Orthorhombic Al4As3Sb from first principles

This crystal was derived from In4As3Sb (P-4m2; itself made from InAs by substitution) by replacing In by Al, then rearranging the As and Sb atoms into a pattern of space group I212121.

Method
VASP relaxed the cell in HSE06, with PBE PAW potentials (Al, As, Sb_GW), a 370 eV cutoff, Gaussian smearing of 0.02 eV, 25% exact exchange screened at 0.2 1/Å, and energies, forces and stresses corrected to twice the k-points along each axis by r2SCAN's change. A copy was also relaxed with r2SCAN (VASP).

Computing times, on virtual CPUs of a shared Intel Xeon server
Method | k-points | One run
HSE06 (VASP) | 2×2×2 | 8.6 min on 1 CPU
r2SCAN (VASP) | 4×4×4 | 4.8 min on 1 CPU
r2SCAN+rVV10 (VASP) | 4×4×4 | 6.8 min on 1 CPU
DD-PBE0 (VASP) | 3×3×3 | 2.8 min on 8 CPUs
One run is the wall time to compute the 16-atom cell from scratch, at fixed geometry with those k-points, plus any analysis of its bands, orbitals and charges, which differs between methods. One run of DD-PBE0 (VASP) leaves out the run for its permittivity. Semilocal runs correct the energies, forces and stresses of HSE06 (VASP) for a coarse k-mesh, and a single run's time leaves them out.

Spin-orbit coupling is left out of the properties listed below, though the crystal holds Sb. Optical values are for the mean permittivity over polarisations, from direct transitions, broadened by 0.1 eV or more, and lack excitons, local fields and phonons. They have a k-mesh of their own (6×6×6), which can leave them a few per cent off. For HSE06 they come from its own bands, often on a coarser mesh. The onset of absorption is not the band gap. In tests on known crystals, it was typically 23% too low in PBEsol and 8% too low in r2SCAN, but 9% too high with the hybrid HSE06. The HSE06 k-mesh is coarse, which can put its gap about 0.1 eV off.

Structure
The crystal is orthorhombic (I212121). Its primitive cell in POSCAR format:
Al4As3Sb
1.0
-4.1018 4.1018 0
-4.1 -4.1 0
4.1009 -0.0009 11.5797
As Sb Al
6 2 8
Direct
0.3808 0.3808 0.7616
0.8843 0.8843 0.7686
0.1273 0.1273 0.2546
0.0043 0.5043 0.0086
0.5008 0.0008 0.0016
0.2578 0.7578 0.5156
0.628 0.628 0.256
0.7571 0.2571 0.5142
0.0789 0.0573 0.6449
0.566 0.5876 0.6449
0.4175 0.9426 0.3851
0.9676 0.4426 0.3851
0.8191 0.8278 0.1253
0.3062 0.2975 0.1253
0.6926 0.2007 0.8851
0.1926 0.6844 0.8851

Properties
Property | HSE06 | r2SCAN
Band gap (eV) | 1.92 | 1.61
Formation energy (eV/atom) | −0.531 | −0.515
Volume per atom (Å³) | 24.34 | 24.40
Onset of strong absorption (10 per μm), in eV | 3.14 | 2.84

In HSE06 the valence edge is mainly As p and Sb p. The machine-learned potential MACE-MPA-0+D3(BJ) disagrees on the formation energy, giving −0.322 eV/atom. PBEsol in the program VASP disagrees on the formation energy, giving −0.335 eV/atom.

Stability
At 0 K, PBEsol in the program VASP finds no imaginary vibration at the zone centre.